Relaxed structures: Ag6STeCl2

In Ag6STeCl2, every Ag atom was replaced by Na, Cu or Au. Each began in the structure of Ag6STeCl2, and the atoms and the lattice relaxed within its symmetry.

Na6STeCl2 (C2), held on the lattice of Ag6STeCl2, relaxed in PBE (VASP):
{"group": "C2", "cell": {"a": 7.127, "b": 7.009, "c": 9.867, "beta": 90.04}, "sites": [["Cl", "4c", 0.0317, 0.5191, 0.2976], ["Na", "4c", 0.1404, 0.8495, 0.7384], ["Na", "4c", 0.1757, 0.3387, 0.8799], ["Na", "4c", 0.2152, 0.2875, 0.558], ["S", "2b", 0, 0.001, 0.5], ["Te", "2a", 0, 0.0094, 0]]}
